Computed properties of Mn2CoPtNi8 (P2/m)

The starting structure is that of MnNi3 (Pm-3m), with 1/3 of the Mn replaced by Pt and 1/9 of the Ni replaced by Co in one ordered arrangement.

Method
Structure relaxed by r2SCAN in our DFT code. Also run on that structure: PBEsol+SOC (VASP). Relaxed separately: PBEsol (our DFT code).

Computing times, on virtual CPUs of a shared AMD EPYC server
Method | k-points | One run
r2SCAN (our DFT code) | 6×9×4 | 68 s on 4 CPUs
r2SCAN (GPAW) | 6×9×4 | not given
PBEsol (our DFT code) | 6×9×4 | 78 s on 2 CPUs
PBEsol+SOC (VASP) | 6×9×4 | not given
r2SCAN (our DFT code, second run) | 6×9×4 | 1.7 min on 6 CPUs
HSE06 (our DFT code) | 6×9×4 | 2.1 min on 16 CPUs
HISS (our DFT code) | 6×9×4 | 2.7 min on 16 CPUs
One run is the wall time to compute the 12-atom cell from scratch, at fixed geometry with those k-points, plus any analysis of its bands, orbitals and charges, which differs between methods.

r2SCAN tends to overstate a metal's moments. The formation energy's elemental references include antiferromagnetic fcc Mn. The density of states is a broadened average over interpolated bands, and can be 20% or more from the value at the Fermi level itself. The spins were started parallel, and another order may lie lower.

Structure
The crystal is monoclinic (P2/m). Its primitive cell in extended XYZ format, in Å:
12
Lattice="-5.079 0 0.0107 0 -3.571 0 2.5234 0 7.6038" pbc="T T T"
Mn -0.011 0 5.041
Mn -2.545 0 2.574
Co -1.278 -1.785 3.807
Ni -3.786 -1.785 1.305
Ni -1.273 -1.785 6.327
Ni -2.54 0 0.005
Ni 1.23 -1.785 6.309
Ni 1.262 -1.785 3.802
Ni -2.549 0 5.085
Ni -1.282 -1.785 1.288
Ni -0.006 0 2.53
Pt 0 0 0

Stability
At 0 K, PBEsol finds no imaginary vibration at the zone centre.

Properties
Method | Formation energy (eV/atom) | Bulk modulus (GPa) | Density of states within 0.4 eV of E_F (states/eV per atom) | Shear modulus (GPa)
r2SCAN | −0.130 | n/a | 0.80 | n/a
PBEsol | −0.041 | 208 | 1.39 | 100
PBEsol+SOC | n/a | n/a | 1.37 | n/a

The hybrid HISS in our DFT code disagrees on the density of states within 0.4 eV of E_F, giving 0.24 states/eV per atom. The hybrid HSE06 in our DFT code disagrees on the density of states within 0.4 eV of E_F, giving 0.24 states/eV per atom.